Relaxed structures: CaCuO2

In CaCuO2, one Ca atom in 8 was replaced by La or Lu. All runs used one cell of 32 atoms, in which the atoms and the lattice relaxed.

CaCuO2 (P4/mmm), relaxed in vdW-DF3-opt2 (Quantum ESPRESSO):
{"group": "P4/mmm", "cell": {"a": 3.847, "c": 3.147}, "sites": [["Ca", "1a", 0, 0, 0], ["Cu", "1d", 0.5, 0.5, 0.5], ["O", "2e", 0, 0.5, 0.5]]}

La substituting for Ca in CaCuO2 (P4/mmm), 1 in 8, relaxed in r2SCAN (VASP):
{"group": "I4/mmm", "cell": {"a": 7.747, "c": 12.768}, "sites": [["Ca", "2b", 0, 0, 0.5], ["Ca", "4c", 0, 0.5, 0], ["Ca", "4d", 0, 0.5, 0.25], ["Ca", "4e", 0, 0, 0.2559], ["Cu", "16m", 0.2486, 0.2486, 0.3726], ["La", "2a", 0, 0, 0], ["O", "16n", 0, 0.2499, 0.3746], ["O", "16n", 0, 0.2506, 0.1258]]}

La substituting for Ca in CaCuO2 (P4/mmm), 1 in 8, relaxed in PBEsol (VASP):
{"group": "I4/mmm", "cell": {"a": 7.707, "c": 12.698}, "sites": [["Ca", "2b", 0, 0, 0.5], ["Ca", "4c", 0, 0.5, 0], ["Ca", "4d", 0, 0.5, 0.25], ["Ca", "4e", 0, 0, 0.256], ["Cu", "16m", 0.2487, 0.2487, 0.3727], ["La", "2a", 0, 0, 0], ["O", "16n", 0, 0.2499, 0.3747], ["O", "16n", 0, 0.2505, 0.1257]]}

La substituting for Ca in CaCuO2 (P4/mmm), 1 in 8, relaxed in vdW-DF3-opt2 (Quantum ESPRESSO):
{"group": "I4/mmm", "cell": {"a": 7.755, "c": 12.685}, "sites": [["Ca", "2b", 0, 0, 0.5], ["Ca", "4c", 0, 0.5, 0], ["Ca", "4d", 0, 0.5, 0.25], ["Ca", "4e", 0, 0, 0.2562], ["Cu", "16m", 0.2486, 0.2486, 0.3723], ["La", "2a", 0, 0, 0], ["O", "16n", 0, 0.2498, 0.3749], ["O", "16n", 0, 0.251, 0.1262]]}

Lu substituting for Ca in CaCuO2 (P4/mmm), 1 in 8, relaxed in r2SCAN (VASP):
{"group": "I4/mmm", "cell": {"a": 7.712, "c": 12.58}, "sites": [["Ca", "2b", 0, 0, 0.5], ["Ca", "4c", 0, 0.5, 0], ["Ca", "4d", 0, 0.5, 0.25], ["Ca", "4e", 0, 0, 0.252], ["Cu", "16m", 0.2498, 0.2498, 0.3763], ["Lu", "2a", 0, 0, 0], ["O", "16n", 0, 0.2419, 0.1182], ["O", "16n", 0, 0.2522, 0.3729]]}

Lu substituting for Ca in CaCuO2 (P4/mmm), 1 in 8, relaxed in PBEsol (VASP):
{"group": "I4/mmm", "cell": {"a": 7.675, "c": 12.516}, "sites": [["Ca", "2b", 0, 0, 0.5], ["Ca", "4c", 0, 0.5, 0], ["Ca", "4d", 0, 0.5, 0.25], ["Ca", "4e", 0, 0, 0.252], ["Cu", "16m", 0.2498, 0.2498, 0.3763], ["Lu", "2a", 0, 0, 0], ["O", "16n", 0, 0.2416, 0.1183], ["O", "16n", 0, 0.2524, 0.3729]]}
